Relaxed structures: Nb6CP2

Films of Nb6CP2 with (110) faces were cut to different thicknesses. Each has the bulk's composition, and bare surfaces. Indices refer to the conventional cell of the ordered crystal (C2/m). The in-plane lattice was held at the bulk's, and all atoms relaxed.

The (110) surface of Nb6CP2 (C2/m), 6.3 Å film, relaxed in r2SCAN:
18
Lattice="7.8251 -0.0033 0 -0.1165 5.4795 0 0 0 18.478" pbc="T T F"
P 1.893 3.791 6.558
Nb 4.332 4.415 6.625
Nb 7.38 4.731 6.721
Nb 5.626 1.422 7.585
C 7.782 1.045 7.665
Nb 2.081 0.46 7.931
P 5.831 3.882 8.422
Nb 0.386 2.9 8.69
Nb 3.343 3.02 8.746
Nb 4.481 0.062 9.732
Nb 7.438 0.182 9.788
P 1.876 4.68 10.056
Nb 5.742 2.622 10.547
C 0.042 2.037 10.813
Nb 2.198 1.66 10.893
Nb 0.328 3.83 11.757
Nb 3.375 4.147 11.853
P 5.815 4.771 11.92

The (110) surface of Nb6CP2 (C2/m), 6.3 Å film, relaxed in PBEsol:
18
Lattice="7.7908 -0.0018 0 -0.115 5.4189 0 0 0 18.478" pbc="T T F"
P 1.881 3.685 6.619
Nb 4.307 4.354 6.649
Nb 7.343 4.664 6.73
Nb 5.612 1.41 7.597
C 7.751 1.036 7.659
Nb 2.066 0.454 7.927
P 5.811 3.842 8.434
Nb 0.381 2.862 8.713
Nb 3.333 2.981 8.764
Nb 4.457 0.068 9.714
Nb 7.409 0.187 9.765
P 1.864 4.626 10.044
Nb 5.724 2.595 10.551
C 0.039 2.013 10.819
Nb 2.178 1.639 10.881
Nb 0.332 3.804 11.748
Nb 3.368 4.115 11.829
P 5.794 4.783 11.859

The (110) surface of Nb6CP2 (C2/m), 9.5 Å film, relaxed in r2SCAN:
27
Lattice="7.8251 -0.0033 0 -0.1165 5.4795 0 0 0 21.6407" pbc="T T F"
P 1.868 3.767 6.589
Nb 4.32 4.41 6.609
Nb 7.351 4.717 6.703
C 7.793 1.047 7.614
Nb 5.636 1.446 7.562
Nb 2.089 0.495 7.904
P 5.82 3.855 8.431
Nb 0.369 2.876 8.721
Nb 3.348 3.003 8.721
Nb 4.454 0.066 9.676
Nb 7.459 0.199 9.713
P 1.888 4.616 9.996
Nb 5.709 2.578 10.65
C -0.001 2.057 10.82
Nb 2.114 1.532 10.991
P 5.819 4.974 11.645
Nb 0.364 3.912 11.928
Nb 3.369 4.044 11.965
Nb 4.475 1.107 12.919
Nb 7.454 1.235 12.92
P 2.004 0.255 13.21
Nb 5.734 3.615 13.737
C 0.031 3.063 14.027
Nb 2.187 2.665 14.079
Nb 0.356 4.873 14.938
Nb 3.387 5.179 15.032
P 5.956 0.343 15.052

The (110) surface of Nb6CP2 (C2/m), 9.5 Å film, relaxed in PBEsol:
27
Lattice="7.7908 -0.0018 0 -0.115 5.4189 0 0 0 21.6407" pbc="T T F"
Nb 4.284 4.413 6.649
P 1.857 3.661 6.67
Nb 7.316 4.658 6.723
C -0.022 1.04 7.623
Nb 5.628 1.43 7.587
Nb 2.078 0.482 7.923
P 5.793 3.825 8.447
Nb 3.341 2.96 8.742
Nb 0.364 2.838 8.753
Nb 4.428 0.068 9.683
Nb 7.424 0.193 9.71
P 1.883 4.551 10.006
Nb 5.688 2.554 10.655
C 0 2.034 10.82
Nb 2.102 1.513 10.985
P 5.792 4.934 11.634
Nb 0.366 3.873 11.931
Nb 3.362 3.998 11.958
Nb 4.449 1.106 12.898
Nb 7.426 1.228 12.888
P 1.997 0.241 13.194
Nb 5.712 3.585 13.718
C 0.021 3.028 14.018
Nb 2.162 2.637 14.053
Nb 0.359 4.827 14.918
P 5.932 0.406 14.971
Nb 3.391 5.072 14.992

The (110) surface of Nb6CP2 (C2/m), 12.7 Å film, relaxed in r2SCAN:
36
Lattice="7.8251 -0.0033 0 -0.1165 5.4795 0 0 0 24.8033" pbc="T T F"
P 1.864 3.774 6.576
Nb 4.307 4.487 6.598
Nb 7.352 4.733 6.682
C 7.8 1.039 7.616
Nb 5.62 1.43 7.559
Nb 2.104 0.487 7.903
P 5.82 3.863 8.397
Nb 0.373 2.871 8.704
Nb 3.345 3.012 8.691
Nb 4.464 0.072 9.663
Nb 7.45 0.181 9.704
P 1.88 4.607 10
Nb 5.72 2.607 10.624
C -0.001 2.053 10.781
Nb 2.146 1.594 10.954
P 5.808 4.94 11.665
Nb 3.372 4.027 11.931
Nb 0.358 3.89 11.97
Nb 7.465 1.249 12.834
Nb 4.45 1.112 12.872
P 2.015 0.199 13.138
Nb 5.677 3.544 13.849
C -0.001 3.089 14.022
Nb 2.103 2.531 14.179
P 5.943 0.531 14.804
Nb 0.373 4.958 15.099
Nb 3.359 5.067 15.141
Nb 4.478 2.127 16.112
Nb 7.449 2.268 16.099
P 2.002 1.276 16.406
Nb 5.719 4.651 16.9
Nb 2.203 3.708 17.244
C 0.023 4.099 17.187
Nb 0.471 0.406 18.121
Nb 3.516 0.652 18.206
P 5.958 1.365 18.228

The (110) surface of Nb6CP2 (C2/m), 12.7 Å film, relaxed in PBEsol:
36
Lattice="7.7908 -0.0018 0 -0.115 5.4189 0 0 0 24.8033" pbc="T T F"
P 1.85 3.66 6.669
Nb 4.268 4.468 6.652
Nb 7.315 4.667 6.712
C -0.017 1.032 7.634
Nb 5.621 1.416 7.597
Nb 2.086 0.471 7.929
P 5.792 3.831 8.428
Nb 3.339 2.967 8.729
Nb 0.366 2.833 8.751
Nb 4.435 0.07 9.685
Nb 7.419 0.176 9.715
P 1.876 4.544 10.022
Nb 5.696 2.573 10.641
C 0.001 2.032 10.797
Nb 2.127 1.564 10.966
P 5.782 4.898 11.664
Nb 3.366 3.976 11.941
Nb 0.358 3.851 11.979
Nb 7.431 1.232 12.825
Nb 4.424 1.108 12.863
P 2.007 0.186 13.14
Nb 5.662 3.52 13.838
C -0.002 3.053 14.006
Nb 2.094 2.51 14.162
P 5.914 0.539 14.781
Nb 0.371 4.907 15.088
Nb 3.354 5.013 15.119
Nb 4.451 2.116 16.075
Nb 7.423 2.25 16.053
P 1.998 1.253 16.376
Nb 5.704 4.612 16.875
Nb 2.169 3.668 17.206
C 0.015 4.054 17.17
Nb 0.474 0.417 18.091
P 5.939 1.423 18.134
Nb 3.522 0.615 18.152
